Computed properties of FePdSn2 (P6/mmm)

FePdSn2 was derived from FeNiSn2 (P6/mmm; itself made from CoSn by substitution) by replacing Ni by Pd.

PBEsol: plane-wave DFT (GPAW), gave the structure
SevenNet-l3i5: machine-learned potential, relaxed for itself
rSCAN: meta-GGA DFT (VASP), relaxed for itself
PBE: plane-wave DFT (VASP), relaxed for itself

Computing times, on virtual CPUs of a shared server
Method | k-points | One run
PBEsol (GPAW) | 8×8×4 | 3.7 min on 8 CPUs
PBE (VASP) | 8×8×4 | not given
rSCAN (VASP) | 8×8×4 | not given
SevenNet-l3i5 | n/a | under 1 s on 1 CPU
One run is the wall time to compute the 12-atom cell from scratch, at fixed geometry with those k-points, plus any analysis of its bands, orbitals and charges, which differs between methods.

The density of states is a broadened average over interpolated bands, and can be 20% or more from the value at the Fermi level itself. Bulk FePdSn2 was computed with parallel spins. At its relaxed geometry under PBEsol, one antiparallel start ends about 60 meV per magnetic atom higher, and no other order was tried.

The crystal is hexagonal, P6/mmm (No. 191), with a = 5.432 Å, c = 8.811 Å. Its sites are Fe 3g (0, 1/2, 1/2); Pd 3f (0, 1/2, 0); Sn 4h (1/3, 2/3, 0.259), 1a (0, 0, 0), 1b (0, 0, 1/2).

Formation energy (eV/atom): PBEsol gives −0.231, SevenNet-l3i5 gives −0.224, PBE gives −0.188
Spin moment per atom (μB): PBEsol gives 0.50, rSCAN gives 0.67, PBE gives 0.57
Volume per atom (Å³): PBEsol gives 18.76, SevenNet-l3i5 gives 19.88, PBE gives 19.72
Bulk modulus (GPa): SevenNet-l3i5 gives 99
Density of states within 0.4 eV of E_F (states/eV per atom): PBEsol gives 0.70, rSCAN gives 0.48, PBE gives 0.67

It has no band gap in PBEsol. Local-orbital PBE in the program CP2K has no result, as it failed a test of convergence.

At 0 K, SevenNet-l3i5 finds a vibration that is very soft or unstable.